Relaxed structures: NbAu2

In NbAu2, one Nb atom in 9 was replaced by Ni or Pd. All runs used one cell of 27 atoms, in which the atoms and the lattice relaxed.

Ni substituting for Nb in NbAu2 (P6/mmm), 1 in 9, relaxed in r2SCAN:
{"group": "P6/mmm", "cell": {"a": 8.068, "c": 8.191}, "sites": [["Au", "6k", 0, 0.3332, 0.5], ["Au", "12n", 0, 0.3326, 0.1656], ["Nb", "2c", "1/3", "2/3", 0], ["Nb", "2e", 0, 0, 0.3332], ["Nb", "4h", "1/3", "2/3", 0.3337], ["Ni", "1a", 0, 0, 0]]}

Ni substituting for Nb in NbAu2 (P6/mmm), 1 in 9, relaxed in PBEsol:
{"group": "P6/mmm", "cell": {"a": 8.002, "c": 8.141}, "sites": [["Au", "6k", 0, 0.3332, 0.5], ["Au", "12n", 0, 0.3328, 0.1656], ["Nb", "2c", "1/3", "2/3", 0], ["Nb", "2e", 0, 0, 0.3318], ["Nb", "4h", "1/3", "2/3", 0.3337], ["Ni", "1a", 0, 0, 0]]}

Ni substituting for Nb in NbAu2 (P6/mmm), 1 in 9, relaxed in r2SCAN+rVV10:
{"group": "P6/mmm", "cell": {"a": 8.034, "c": 8.16}, "sites": [["Au", "6k", 0, 0.3332, 0.5], ["Au", "12n", 0, 0.3326, 0.1656], ["Nb", "2c", "1/3", "2/3", 0], ["Nb", "2e", 0, 0, 0.3324], ["Nb", "4h", "1/3", "2/3", 0.3338], ["Ni", "1a", 0, 0, 0]]}

Ni substituting for Nb in NbAu2 (P6/mmm), 1 in 9, relaxed in HSE06:
{"group": "P6/mmm", "cell": {"a": 8.064, "c": 8.147}, "sites": [["Au", "6k", 0, 0.3331, 0.5], ["Au", "12n", 0, 0.3327, 0.1657], ["Nb", "2c", "1/3", "2/3", 0], ["Nb", "2e", 0, 0, 0.3336], ["Nb", "4h", "1/3", "2/3", 0.3343], ["Ni", "1a", 0, 0, 0]]}

Pd substituting for Nb in NbAu2 (P6/mmm), 1 in 9, relaxed in r2SCAN:
{"group": "P6/mmm", "cell": {"a": 8.083, "c": 8.218}, "sites": [["Au", "6k", 0, 0.3333, 0.5], ["Au", "12n", 0, 0.3335, 0.1662], ["Nb", "2c", "1/3", "2/3", 0], ["Nb", "2e", 0, 0, 0.3374], ["Nb", "4h", "1/3", "2/3", 0.3336], ["Pd", "1a", 0, 0, 0]]}

Pd substituting for Nb in NbAu2 (P6/mmm), 1 in 9, relaxed in PBEsol:
{"group": "P6/mmm", "cell": {"a": 8.014, "c": 8.169}, "sites": [["Au", "6k", 0, 0.3332, 0.5], ["Au", "12n", 0, 0.3337, 0.1662], ["Nb", "2c", "1/3", "2/3", 0], ["Nb", "2e", 0, 0, 0.3355], ["Nb", "4h", "1/3", "2/3", 0.3336], ["Pd", "1a", 0, 0, 0]]}

Pd substituting for Nb in NbAu2 (P6/mmm), 1 in 9, relaxed in r2SCAN+rVV10:
{"group": "P6/mmm", "cell": {"a": 8.049, "c": 8.188}, "sites": [["Au", "6k", 0, 0.3333, 0.5], ["Au", "12n", 0, 0.3335, 0.1662], ["Nb", "2c", "1/3", "2/3", 0], ["Nb", "2e", 0, 0, 0.3366], ["Nb", "4h", "1/3", "2/3", 0.3336], ["Pd", "1a", 0, 0, 0]]}

Pd substituting for Nb in NbAu2 (P6/mmm), 1 in 9, relaxed in HSE06:
{"group": "P6/mmm", "cell": {"a": 8.078, "c": 8.177}, "sites": [["Au", "6k", 0, 0.3332, 0.5], ["Au", "12n", 0, 0.3336, 0.1662], ["Nb", "2c", "1/3", "2/3", 0], ["Nb", "2e", 0, 0, 0.3377], ["Nb", "4h", "1/3", "2/3", 0.3344], ["Pd", "1a", 0, 0, 0]]}
